Relaxed structures: Pt4NiAg

Films of Pt4NiAg with (110) faces were cut to different thicknesses. Each has the bulk's composition, and bare surfaces. The in-plane lattice was held at the bulk's, and all atoms relaxed.

Pt4NiAg (P4/mmm), spin-polarized, relaxed in PBEsol:
{"group": "P4/mmm", "cell": {"a": 2.738, "c": 11.608}, "sites": [["Ag", "1d", 0.5, 0.5, 0.5], ["Ni", "1a", 0, 0, 0], ["Pt", "2g", 0, 0, 0.3194], ["Pt", "2h", 0.5, 0.5, 0.1471]]}

The (110) surface of Pt4NiAg (P4/mmm), 3.9 Å film, spin-polarized, relaxed in PBEsol:
12
Lattice="11.6078 0 0 0 3.8729 0 0 0 14.9392" pbc="T T F"
Ag 5.804 0 6.438
Pt 1.725 0 6.529
Pt 9.883 0 6.529
Ni 0 1.936 6.604
Pt 3.674 1.936 6.566
Pt 7.934 1.936 6.566
Ni 0 0 8.335
Pt 3.674 0 8.373
Pt 7.934 0 8.373
Pt 1.725 1.936 8.41
Pt 9.883 1.936 8.41
Ag 5.804 1.936 8.501

The (110) surface of Pt4NiAg (P4/mmm), 5.8 Å film, spin-polarized, relaxed in PBEsol:
18
Lattice="11.6078 0 0 0 3.8729 0 0 0 16.8784" pbc="T T F"
Ag 5.804 0 6.363
Pt 1.723 0 6.569
Pt 9.884 0 6.569
Ni 0 1.936 6.602
Pt 3.666 1.936 6.577
Pt 7.942 1.936 6.577
Ni 0 0 8.439
Pt 3.786 0 8.439
Pt 7.821 0 8.439
Pt 1.71 1.936 8.439
Ag 5.804 1.936 8.439
Pt 9.897 1.936 8.439
Pt 1.723 0 10.309
Pt 9.884 0 10.309
Ni 0 1.936 10.277
Pt 3.666 1.936 10.301
Pt 7.942 1.936 10.301
Ag 5.804 0 10.516

The (110) surface of Pt4NiAg (P4/mmm), 7.8 Å film, spin-polarized, relaxed in PBEsol:
24
Lattice="11.6078 0 0 0 3.8729 0 0 0 18.8176" pbc="T T F"
Ag 5.804 0 6.347
Pt 1.696 0 6.591
Pt 9.911 0 6.591
Ni 0 1.936 6.646
Pt 3.662 1.936 6.56
Pt 7.946 1.936 6.56
Pt 3.765 0 8.437
Pt 7.843 0 8.437
Ag 5.804 1.936 8.379
Ni 0 0 8.483
Pt 1.745 1.936 8.469
Pt 9.863 1.936 8.469
Pt 1.745 0 10.349
Pt 9.863 0 10.349
Ni 0 1.936 10.335
Ag 5.804 0 10.439
Pt 3.765 1.936 10.38
Pt 7.843 1.936 10.38
Ni 0 0 12.172
Pt 1.696 1.936 12.227
Pt 9.911 1.936 12.227
Pt 3.662 0 12.258
Pt 7.946 0 12.258
Ag 5.804 1.936 12.47
